Relaxed structures: TlInS2

In TlInS2, every Tl atom was replaced by Na, Ag or Cs. Each began in the structure of TlInS2, and the atoms and the lattice relaxed within its symmetry.

TlInS2 (R-3m), relaxed in PBEsol (VASP):
{"group": "R-3m", "cell": {"a": 3.845, "c": 21.968}, "sites": [["In", "3b", 0, 0, 0.5], ["S", "6c", 0, 0, 0.2321], ["Tl", "3a", 0, 0, 0]]}

TlInS2 (R-3m), relaxed in vdW-DF2 (SIESTA):
{"group": "R-3m", "cell": {"a": 4.089, "c": 23.0}, "sites": [["In", "3b", 0, 0, 0.5], ["S", "6c", 0, 0, 0.2313], ["Tl", "3a", 0, 0, 0]]}

NaInS2 (R-3m), relaxed in PBEsol (VASP):
{"group": "R-3m", "cell": {"a": 3.8, "c": 19.892}, "sites": [["In", "3b", 0, 0, 0.5], ["Na", "3a", 0, 0, 0], ["S", "6c", 0, 0, 0.2399]]}

NaInS2 (R-3m), relaxed in vdW-DF2 (SIESTA):
{"group": "R-3m", "cell": {"a": 3.988, "c": 20.367}, "sites": [["In", "3b", 0, 0, 0.5], ["Na", "3a", 0, 0, 0], ["S", "6c", 0, 0, 0.2419]]}

AgInS2 (R-3m), unstable to distortion according to a learned potential, relaxed in vdW-DF2 (SIESTA):
{"group": "R-3m", "cell": {"a": 3.977, "c": 20.238}, "sites": [["Ag", "3a", 0, 0, 0], ["In", "3b", 0, 0, 0.5], ["S", "6c", 0, 0, 0.2439]]}

CsInS2 (R-3m), relaxed in vdW-DF2 (SIESTA):
{"group": "R-3m", "cell": {"a": 4.168, "c": 24.16}, "sites": [["Cs", "3a", 0, 0, 0], ["In", "3b", 0, 0, 0.5], ["S", "6c", 0, 0, 0.2271]]}

CsInS2 (R-3m), held on the lattice of TlInS2, relaxed in PBEsol (VASP):
{"group": "R-3m", "cell": {"a": 3.845, "c": 21.967}, "sites": [["Cs", "3a", 0, 0, 0], ["In", "3b", 0, 0, 0.5], ["S", "6c", 0, 0, 0.2283]]}

CsInS2 (R-3m), held on the lattice of TlInS2, relaxed in r2SCAN (VASP):
{"group": "R-3m", "cell": {"a": 3.872, "c": 22.428}, "sites": [["Cs", "3a", 0, 0, 0], ["In", "3b", 0, 0, 0.5], ["S", "6c", 0, 0, 0.2274]]}

CsInS2 (R-3m), held on the lattice of TlInS2, relaxed in vdW-DF2 (SIESTA):
{"group": "R-3m", "cell": {"a": 4.088, "c": 22.998}, "sites": [["Cs", "3a", 0, 0, 0], ["In", "3b", 0, 0, 0.5], ["S", "6c", 0, 0, 0.2284]]}
